Relaxed structures: HfO2

In HfO2, one O atom in 16 was replaced by N or F. All runs used one cell of 24 atoms, in which the atoms and the lattice relaxed.

HfO2 (Pbcn), relaxed in r2SCAN+D3(BJ)-ATM:
{"group": "Pbcn", "cell": {"a": 4.901, "b": 5.726, "c": 5.212}, "sites": [["Hf", "4c", 0, 0.1789, 0.25], ["O", "8d", 0.2257, 0.1062, 0.5772]]}

HfO2 (Pbcn), relaxed in revPBE0:
{"group": "Pbcn", "cell": {"a": 4.918, "b": 5.772, "c": 5.254}, "sites": [["Hf", "4c", 0, 0.1757, 0.25], ["O", "8d", 0.2242, 0.1086, 0.5787]]}

N substituting for O in HfO2 (Pbcn), 1 in 16, spin-polarized, relaxed in r2SCAN:
24
Lattice="-4.9148 -0.0159 -5.2567 4.8936 0.0263 -5.2367 4.8794 -5.7543 0.0158" pbc="T T T"
Hf 2.412 -3.894 -9.178
Hf -0.034 -1.021 -9.192
O 3.793 -5.107 -8.296
O 3.523 -2.239 -8.287
O 1.322 -3.514 -7.463
O 1.043 -0.66 -7.42
Hf 4.897 -4.738 -6.557
Hf 2.43 -1.861 -6.556
O -1.365 -3.506 -5.65
O 3.559 -3.479 -5.652
O 3.753 -0.606 -5.657
O -1.153 -0.603 -5.65
N 1.088 -5.153 -4.814
O 5.969 -5.115 -4.816
O 1.337 -2.242 -4.82
O 6.232 -2.232 -4.816
Hf 2.481 -3.847 -3.92
Hf -0.029 -1.017 -3.941
O 3.77 -5.142 -3.036
O 3.54 -2.236 -2.988
O 1.346 -3.512 -2.19
O 1.09 -0.627 -2.214
Hf 4.862 -4.727 -1.324
Hf 2.433 -1.849 -1.294

N substituting for O in HfO2 (Pbcn), 1 in 16, spin-polarized, relaxed in PBEsol:
24
Lattice="-4.9151 -0.0094 -5.2331 4.8922 0.0314 -5.2117 4.8796 -5.7292 0.0228" pbc="T T T"
Hf -0.035 -1.01 -9.154
Hf 2.412 -3.873 -9.132
O 3.797 -5.075 -8.251
O 3.518 -2.224 -8.244
O 1.325 -3.487 -7.425
O 1.035 -0.648 -7.384
Hf 4.901 -4.701 -6.52
Hf 2.426 -1.84 -6.521
O -1.362 -3.471 -5.618
O 3.561 -3.447 -5.62
O -1.159 -0.58 -5.619
O 3.748 -0.586 -5.627
N 1.094 -5.142 -4.79
O 5.969 -5.096 -4.789
O 1.331 -2.24 -4.797
O 6.228 -2.231 -4.795
Hf 2.48 -3.841 -3.901
Hf -0.034 -1.013 -3.921
O 3.771 -5.121 -3.008
O 3.537 -2.224 -2.971
O 1.349 -3.49 -2.178
O 1.09 -0.618 -2.21
Hf 4.868 -4.698 -1.302
Hf 2.432 -1.831 -1.288

N substituting for O in HfO2 (Pbcn), 1 in 16, spin-polarized, relaxed in r2SCAN+D3(BJ)-ATM:
24
Lattice="-4.9112 -0.0152 -5.2459 4.8906 0.0268 -5.2266 4.8762 -5.7397 0.0161" pbc="T T T"
Hf 2.411 -3.889 -9.16
Hf -0.034 -1.022 -9.175
O 3.789 -5.098 -8.276
O 3.523 -2.238 -8.268
O 1.321 -3.5 -7.45
O 1.043 -0.654 -7.407
Hf 4.894 -4.72 -6.544
Hf 2.429 -1.851 -6.544
O -1.36 -3.49 -5.635
O 3.561 -3.462 -5.637
O -1.155 -0.594 -5.636
O 3.748 -0.596 -5.643
N 1.09 -5.145 -4.808
O 5.966 -5.106 -4.808
O 1.334 -2.242 -4.813
O 6.227 -2.231 -4.809
Hf 2.48 -3.842 -3.913
Hf -0.029 -1.019 -3.933
O 3.764 -5.134 -3.026
O 3.541 -2.235 -2.979
O 1.344 -3.499 -2.188
O 1.091 -0.621 -2.213
Hf 4.859 -4.71 -1.321
Hf 2.432 -1.84 -1.292

N substituting for O in HfO2 (Pbcn), 1 in 16, spin-polarized, relaxed in revPBE0:
24
Lattice="-4.9309 -0.0186 -5.2873 4.9095 0.0243 -5.2672 4.8951 -5.785 0.0132" pbc="T T T"
Hf 2.421 -3.909 -9.232
Hf -0.036 -1.022 -9.243
O 3.809 -5.133 -8.35
O 3.53 -2.249 -8.34
O 1.329 -3.543 -7.505
O 1.047 -0.67 -7.463
Hf 4.912 -4.779 -6.597
Hf 2.439 -1.885 -6.596
O -1.377 -3.539 -5.691
O 3.562 -3.511 -5.69
O -1.146 -0.623 -5.689
O 3.774 -0.623 -5.696
N 1.08 -5.167 -4.836
O 5.983 -5.135 -4.843
O 1.35 -2.245 -4.844
O 6.259 -2.235 -4.839
Hf -0.027 -1.014 -3.965
Hf 2.489 -3.854 -3.941
O 3.786 -5.163 -3.064
O 3.546 -2.244 -3.01
O 1.353 -3.538 -2.2
O 1.088 -0.637 -2.22
Hf 4.874 -4.765 -1.34
Hf 2.44 -1.872 -1.301

N substituting for O in HfO2 (Pbcn), 1 in 16, spin-polarized, relaxed in HSE06:
24
Lattice="-4.9174 -0.018 -5.265 4.8961 0.0247 -5.2449 4.8816 -5.7559 0.0138" pbc="T T T"
Hf 2.414 -3.893 -9.193
Hf -0.036 -1.021 -9.204
O 3.799 -5.11 -8.313
O 3.522 -2.241 -8.303
O 1.325 -3.52 -7.474
O 1.043 -0.663 -7.433
Hf 4.898 -4.749 -6.569
Hf 2.432 -1.87 -6.568
O -1.371 -3.514 -5.664
O 3.555 -3.486 -5.663
O -1.146 -0.611 -5.663
O 3.761 -0.612 -5.669
N 1.081 -5.149 -4.82
O 5.967 -5.114 -4.823
O 1.344 -2.239 -4.826
O 6.241 -2.229 -4.82
Hf 2.482 -3.84 -3.925
Hf -0.028 -1.013 -3.948
O 3.774 -5.142 -3.047
O 3.539 -2.237 -2.994
O 1.349 -3.515 -2.193
O 1.086 -0.629 -2.214
Hf 4.86 -4.736 -1.333
Hf 2.433 -1.857 -1.295

F substituting for O in HfO2 (Pbcn), 1 in 16, relaxed in r2SCAN:
24
Lattice="-4.8459 -0.0171 -5.2604 4.8897 0.0041 -5.2993 4.8549 -5.792 -0.0267" pbc="T T T"
Hf 2.462 -3.901 -9.243
Hf -0.019 -1.055 -9.187
O 3.841 -5.16 -8.42
O 3.576 -2.267 -8.357
O 1.347 -3.563 -7.496
O 1.142 -0.648 -7.516
Hf 4.888 -4.82 -6.619
Hf 2.483 -1.92 -6.631
O -1.321 -3.579 -5.686
O 3.552 -3.556 -5.721
O -1.087 -0.658 -5.714
O 3.837 -0.633 -5.726
O 5.969 -5.157 -4.868
F 1.142 -5.145 -4.882
O 1.351 -2.265 -4.884
O 6.221 -2.204 -4.844
Hf 0.018 -1.019 -3.975
Hf 2.489 -3.753 -3.936
O 3.726 -5.175 -3.142
O 3.574 -2.275 -3.022
O 1.326 -3.553 -2.221
O 1.101 -0.631 -2.196
Hf 4.773 -4.797 -1.472
Hf 2.394 -1.925 -1.278

F substituting for O in HfO2 (Pbcn), 1 in 16, relaxed in PBEsol:
24
Lattice="-4.8412 -0.0172 -5.238 4.888 0.0033 -5.2795 4.852 -5.7736 -0.0284" pbc="T T T"
Hf 2.462 -3.892 -9.205
Hf -0.017 -1.054 -9.148
O 3.844 -5.145 -8.389
O 3.577 -2.264 -8.328
O 1.348 -3.547 -7.464
O 1.146 -0.64 -7.487
Hf 4.886 -4.804 -6.593
Hf 2.487 -1.909 -6.606
O -1.321 -3.569 -5.663
O 3.552 -3.542 -5.698
O -1.082 -0.655 -5.691
O 3.838 -0.626 -5.701
F 1.145 -5.131 -4.868
O 1.349 -2.263 -4.873
O 5.965 -5.146 -4.849
O 6.219 -2.2 -4.824
Hf 0.022 -1.021 -3.959
Hf 2.487 -3.74 -3.921
O 3.721 -5.164 -3.136
O 3.574 -2.273 -3.008
O 1.324 -3.539 -2.213
O 1.098 -0.625 -2.184
Hf 4.767 -4.778 -1.473
Hf 2.393 -1.919 -1.271

F substituting for O in HfO2 (Pbcn), 1 in 16, relaxed in r2SCAN+D3(BJ)-ATM:
24
Lattice="-4.8396 -0.0165 -5.2488 4.8874 0.0037 -5.2914 4.8511 -5.7801 -0.0284" pbc="T T T"
Hf 2.464 -3.895 -9.227
Hf -0.016 -1.056 -9.17
O 3.84 -5.152 -8.404
O 3.577 -2.265 -8.341
O 1.348 -3.552 -7.484
O 1.146 -0.642 -7.505
Hf 4.886 -4.807 -6.609
Hf 2.484 -1.912 -6.619
O -1.315 -3.568 -5.672
O 3.554 -3.546 -5.709
O -1.085 -0.653 -5.702
O 3.834 -0.628 -5.716
O 5.967 -5.151 -4.862
F 1.144 -5.138 -4.875
O 1.35 -2.264 -4.878
O 6.216 -2.202 -4.839
Hf 0.02 -1.021 -3.968
Hf 2.488 -3.749 -3.93
O 3.722 -5.169 -3.138
O 3.573 -2.274 -3.015
O 1.324 -3.543 -2.22
O 1.101 -0.626 -2.192
Hf 4.769 -4.783 -1.471
Hf 2.392 -1.919 -1.277

F substituting for O in HfO2 (Pbcn), 1 in 16, relaxed in HSE06:
24
Lattice="-4.8475 -0.0188 -5.268 4.8919 0.0072 -5.3076 4.8539 -5.7915 -0.0263" pbc="T T T"
Hf 2.46 -3.896 -9.257
Hf -0.022 -1.05 -9.202
O 3.844 -5.157 -8.431
O 3.572 -2.263 -8.372
O 1.347 -3.563 -7.506
O 1.137 -0.649 -7.526
Hf 4.889 -4.823 -6.629
Hf 2.483 -1.924 -6.641
O -1.324 -3.582 -5.692
O 3.551 -3.554 -5.728
O -1.084 -0.66 -5.724
O 3.84 -0.63 -5.737
O 5.964 -5.155 -4.873
F 1.139 -5.142 -4.888
O 1.358 -2.263 -4.888
O 6.224 -2.2 -4.853
Hf 0.018 -1.016 -3.981
Hf 2.491 -3.749 -3.939
O 3.73 -5.174 -3.148
O 3.568 -2.267 -3.032
O 1.332 -3.557 -2.223
O 1.097 -0.633 -2.199
Hf 4.772 -4.8 -1.475
Hf 2.396 -1.931 -1.28
